Relaxed structures: Mg2B

In Mg2B, every Mg atom was replaced by Li or Al. Each began in the structure of Mg2B, and the atoms and the lattice relaxed within its symmetry.

Mg2B (R-3m), relaxed in r2SCAN (our DFT code):
{"group": "R-3m", "cell": {"a": 3.146, "c": 33.189}, "sites": [["B", "6c", 0, 0, 0.3329], ["Mg", "6c", 0, 0, 0.0493], ["Mg", "6c", 0, 0, 0.2054]]}

Mg2B (R-3m), relaxed in PBEsol (our DFT code):
{"group": "R-3m", "cell": {"a": 3.141, "c": 33.127}, "sites": [["B", "6c", 0, 0, 0.333], ["Mg", "6c", 0, 0, 0.0494], ["Mg", "6c", 0, 0, 0.2054]]}

Mg2B (R-3m), relaxed in BLYP (VASP):
{"group": "R-3m", "cell": {"a": 3.171, "c": 33.419}, "sites": [["B", "6c", 0, 0, 0.333], ["Mg", "6c", 0, 0, 0.0495], ["Mg", "6c", 0, 0, 0.2054]]}

Mg2B (R-3m), relaxed in r2SCAN+D3(BJ) (our DFT code):
{"group": "R-3m", "cell": {"a": 3.129, "c": 32.875}, "sites": [["B", "6c", 0, 0, 0.3329], ["Mg", "6c", 0, 0, 0.0497], ["Mg", "6c", 0, 0, 0.2054]]}

Mg2B (R-3m), relaxed in OFR2 (VASP):
{"group": "R-3m", "cell": {"a": 3.137, "c": 32.923}, "sites": [["B", "6c", 0, 0, 0.3329], ["Mg", "6c", 0, 0, 0.0499], ["Mg", "6c", 0, 0, 0.2054]]}

Li2B (R-3m), relaxed in r2SCAN (our DFT code):
{"group": "R-3m", "cell": {"a": 3.032, "c": 32.994}, "sites": [["B", "6c", 0, 0, 0.3333], ["Li", "6c", 0, 0, 0.0436], ["Li", "6c", 0, 0, 0.2044]]}

Li2B (R-3m), relaxed in PBEsol (our DFT code):
{"group": "R-3m", "cell": {"a": 3.02, "c": 32.36}, "sites": [["B", "6c", 0, 0, 0.3333], ["Li", "6c", 0, 0, 0.0441], ["Li", "6c", 0, 0, 0.2046]]}

Li2B (R-3m), relaxed in BLYP (VASP):
{"group": "R-3m", "cell": {"a": 3.041, "c": 33.234}, "sites": [["B", "6c", 0, 0, 0.3333], ["Li", "6c", 0, 0, 0.0429], ["Li", "6c", 0, 0, 0.2029]]}

Li2B (R-3m), relaxed in r2SCAN+D3(BJ) (our DFT code):
{"group": "R-3m", "cell": {"a": 3.019, "c": 31.924}, "sites": [["B", "6c", 0, 0, 0.3333], ["Li", "6c", 0, 0, 0.0447], ["Li", "6c", 0, 0, 0.2048]]}

Al2B (R-3m), relaxed in r2SCAN (our DFT code):
{"group": "R-3m", "cell": {"a": 2.957, "c": 29.852}, "sites": [["Al", "6c", 0, 0, 0.0558], ["Al", "6c", 0, 0, 0.2036], ["B", "6c", 0, 0, 0.3347]]}

Al2B (R-3m), relaxed in PBEsol (our DFT code):
{"group": "R-3m", "cell": {"a": 2.969, "c": 29.873}, "sites": [["Al", "6c", 0, 0, 0.0554], ["Al", "6c", 0, 0, 0.2037], ["B", "6c", 0, 0, 0.3349]]}

Al2B (R-3m), relaxed in BLYP (VASP):
{"group": "R-3m", "cell": {"a": 3.016, "c": 30.581}, "sites": [["Al", "6c", 0, 0, 0.0556], ["Al", "6c", 0, 0, 0.2037], ["B", "6c", 0, 0, 0.3354]]}

Al2B (R-3m), relaxed in r2SCAN+D3(BJ) (our DFT code):
{"group": "R-3m", "cell": {"a": 2.943, "c": 29.646}, "sites": [["Al", "6c", 0, 0, 0.0559], ["Al", "6c", 0, 0, 0.2036], ["B", "6c", 0, 0, 0.3347]]}

Al2B (R-3m), relaxed in OFR2 (VASP):
{"group": "R-3m", "cell": {"a": 2.965, "c": 29.813}, "sites": [["Al", "6c", 0, 0, 0.0562], ["Al", "6c", 0, 0, 0.2034], ["B", "6c", 0, 0, 0.335]]}

Li2B (R-3m), held on the lattice of Mg2B, relaxed in r2SCAN (our DFT code):
{"group": "R-3m", "cell": {"a": 3.146, "c": 33.189}, "sites": [["B", "6c", 0, 0, 0.3333], ["Li", "6c", 0, 0, 0.0422], ["Li", "6c", 0, 0, 0.2044]]}

Li2B (R-3m), held on the lattice of Mg2B, relaxed in PBEsol (our DFT code):
{"group": "R-3m", "cell": {"a": 3.141, "c": 33.127}, "sites": [["B", "6c", 0, 0, 0.3333], ["Li", "6c", 0, 0, 0.042], ["Li", "6c", 0, 0, 0.2044]]}

Li2B (R-3m), held on the lattice of Mg2B, relaxed in BLYP (VASP):
{"group": "R-3m", "cell": {"a": 3.171, "c": 33.416}, "sites": [["B", "6c", 0, 0, 0.3333], ["Li", "6c", 0, 0, 0.041], ["Li", "6c", 0, 0, 0.2025]]}

Li2B (R-3m), held on the lattice of Mg2B, relaxed in r2SCAN+D3(BJ) (our DFT code):
{"group": "R-3m", "cell": {"a": 3.129, "c": 32.878}, "sites": [["B", "6c", 0, 0, 0.3333], ["Li", "6c", 0, 0, 0.0427], ["Li", "6c", 0, 0, 0.2047]]}
